Crystal record: KLuO2 (R3m)

KLuO2 was built from KScO2 (R3m) by replacing Sc by Lu.

Method
r2SCAN: meta-GGA DFT (VASP), gave the structure
HSE06: hybrid DFT (VASP), at the r2SCAN geometry
PBEsol: plane-wave DFT (VASP), relaxed for itself

Computing times, on virtual CPUs of a shared Intel Xeon server
Method | k-points | One run
r2SCAN (VASP) | 10×10×10 | 3.1 min on 1 CPU
PBEsol (VASP) | 10×10×10 | 69 s on 1 CPU
mBJ (VASP) | 10×10×10 | 3.7 min on 1 CPU
RS-DDH (VASP) | 6×6×6 | 8.4 min on 16 CPUs
HSE06 (VASP) | 6×6×6 | 7.7 min on 16 CPUs
HSE06+BSE (VASP) | 8×8×8 | 23 min on 16 CPUs
One run is the wall time to compute the 4-atom cell from scratch, at fixed geometry with those k-points, plus any analysis of its bands, orbitals and charges, which differs between methods. One run of RS-DDH (VASP) leaves out the run for its permittivity. The time of a method with +BSE in its name includes its semilocal bands and screening, but not the run whose gap it borrows.

For the thermal conductivity, force constants were fitted to randomly displaced supercells, with k-meshes of their own, for the phonons' Boltzmann equation with three-phonon, four-phonon and isotope scattering. The crystal is perfect, ordered and at its 0 K volume, and conduction and scattering by electrons are left out. With r2SCAN or PBEsol, half of about 90 measured crystals came within a fifth and nine in ten within a factor of 2, not counting the softest and most anharmonic, for which no value is given. Where no program gave Born charges under r2SCAN, PBEsol's were used, which in eleven tests changed a value by up to 4%. A learned potential lacks long-range dipole forces, and is typically 10 to 25% from DFT.

Properties
Property | r2SCAN | HSE06 | PBEsol
Band gap (eV) | 4.25 | 5.38 | 3.60
Formation energy (eV/atom) | −3.011 | n/a | −2.801
Volume per atom (Å³) | 15.42 | n/a | 15.18
Mean lattice thermal conductivity at 300 K (W/(m K)) | 12.2 | n/a | 10.7

In r2SCAN the gap is direct; the valence edge is mainly O p and Lu f; the conduction edge is mainly Lu s, K s and O s. Excitons were added by the Bethe-Salpeter equation (HSE06+BSE, in VASP), on r2SCAN bands moved rigidly to the gap of HSE06. The equation's k-mesh and limited bands can put its refractive index 5% off, or 10% near the absorption edge. HSE06's gap is often 1 to 3 eV too narrow in a wide-gap crystal, and about 1 eV in a thin film, which puts the excitons too low by as much, and an index up to 15% too high. In HSE06+BSE, the mean refractive index at 589 nm is 1.93.

Stability
At 0 K, r2SCAN finds no imaginary vibration at the zone centre.

Structure
{"space_group": "R3m (No. 160, hexagonal axes)", "abc_angstrom": [3.364, 3.364, 18.875], "angles": [90, 90, 120], "sites": [["O", "3a", 0, 0, 0.5647], ["O", "3a", 0, 0, 0.7757], ["K", "3a", 0, 0, 0.9998], ["Lu", "3a", 0, 0, 0.1695]]}